Relaxed structures: HfZrMo4

One point defect at a time was put into HfZrMo4: Hf-on-Mo antisite; Zr-on-Hf antisite; Mo-on-Hf antisite. The perfect cell has 24 atoms. Its lattice was held, and the atoms relaxed.

HfZrMo4 (F-43m), relaxed in PBE (GPAW):
{"group": "F-43m", "cell": {"a": 7.585}, "sites": [["Hf", "4d", 0.25, 0.25, 0.75], ["Mo", "16e", 0.125, 0.125, 0.375], ["Zr", "4a", 0, 0, 0]]}

A neutral Hf-on-Mo antisite in HfZrMo4 (F-43m), 24-atom cell, relaxed in PBE (GPAW):
{"group": "R3m", "cell": {"a": 10.726, "c": 13.137}, "sites": [["Hf", "3a", 0, 0, 0.2483], ["Hf", "3a", 0, 0, 0.6249], ["Hf", "9b", 0.1679, 0.3358, 0.5834], ["Mo", "9b", 0, 0.5, 0.6251], ["Mo", "9b", 0.0839, 0.1678, 0.7956], ["Mo", "9b", 0.1678, 0.0839, 0.4543], ["Mo", "18c", 0.0835, 0.4168, 0.7917], ["Zr", "3a", 0, 0, 0.0018], ["Zr", "9b", 0.0019, 0.501, 0.9999]]}

A neutral Zr-on-Hf antisite in HfZrMo4 (F-43m), 24-atom cell, relaxed in PBE (GPAW):
{"group": "P-43m", "cell": {"a": 7.585}, "sites": [["Hf", "3d", 0, 0, 0.5], ["Mo", "4e", 0.1248, 0.1248, 0.1248], ["Mo", "12i", 0.1245, 0.3747, 0.3747], ["Zr", "1b", 0.5, 0.5, 0.5], ["Zr", "4e", 0.2499, 0.2499, 0.7501]]}

A neutral Mo-on-Hf antisite in HfZrMo4 (F-43m), 24-atom cell, relaxed in PBE (GPAW):
{"group": "P-43m", "cell": {"a": 7.585}, "sites": [["Hf", "3d", 0, 0, 0.5], ["Mo", "1b", 0.5, 0.5, 0.5], ["Mo", "4e", 0.1259, 0.1259, 0.1259], ["Mo", "12i", 0.1267, 0.3762, 0.3762], ["Zr", "4e", 0.2506, 0.2506, 0.7494]]}
